Crystal record: Rb2WO4 (Fd-3m)

This crystal was modelled from Na2MoO4 (Fd-3m) by replacing Mo by W, then replacing Na by Rb.

How was it computed?
Quantum ESPRESSO relaxed the cell in PBE, with SPMS 1.0 norm-conserving PBE pseudopotentials, cutoffs of 80 Ry for the orbitals and 320 Ry for the density, and Gaussian smearing of 0.02 eV. That geometry also served for the hybrid HSE06@PBE (GPAW). A copy was also relaxed with the machine-learned potential PET-OMat-S.

Computing times, on virtual CPUs of a shared server
Method | k-points | One run
PBE (Quantum ESPRESSO) | 4×4×4 | 2.4 min on 8 CPUs
r2SCAN (VASP) | 4×4×4 | not given
HSE06@PBE (GPAW) | 3×3×3 | not given
PET-OMat-S | n/a | under 1 s on 1 CPU
One run is the wall time to compute the 14-atom cell from scratch, at fixed geometry with those k-points, plus any analysis of its bands, orbitals and charges, which differs between methods.

Spin-orbit coupling is left out of the properties listed below, though the crystal holds W.

Where are the atoms?
The crystal is cubic (Fd-3m). Its primitive cell in extended XYZ format, in Å:
14
Lattice="-3.704 -3.704 5.2382 -3.704 3.704 5.2382 -7.4079 0 0" pbc="T T T"
O -12.581 0 8.896
O -7.408 -1.469 6.277
O -8.877 0 4.2
O -7.408 1.469 6.277
O -9.643 0 8.896
O -11.112 -1.469 6.819
O -5.939 0 4.2
O -11.112 1.469 6.819
Rb -1.852 0 1.31
Rb -3.704 -1.852 3.929
Rb -5.556 0 1.31
Rb -3.704 1.852 3.929
W -7.408 0 5.238
W -11.112 0 7.857

What does the calculation predict?
Property | Method and value
Band gap (eV) | PBE gives 4.42, HSE06@PBE gives 5.96
Formation energy (eV/atom) | PBE gives −2.138
Volume per atom (Å³) | PBE gives 20.53, PET-OMat-S gives 20.90
Bulk modulus (GPa) | PET-OMat-S gives 33

In PBE the gap is indirect; the valence edge is mainly O p.

What has been measured?
A sample of this composition has been made, with a cell that fits C2/m (Shigematsu et al., 2011).

What is known of its stability?
At 0 K, PET-OMat-S finds no imaginary vibration at the zone centre.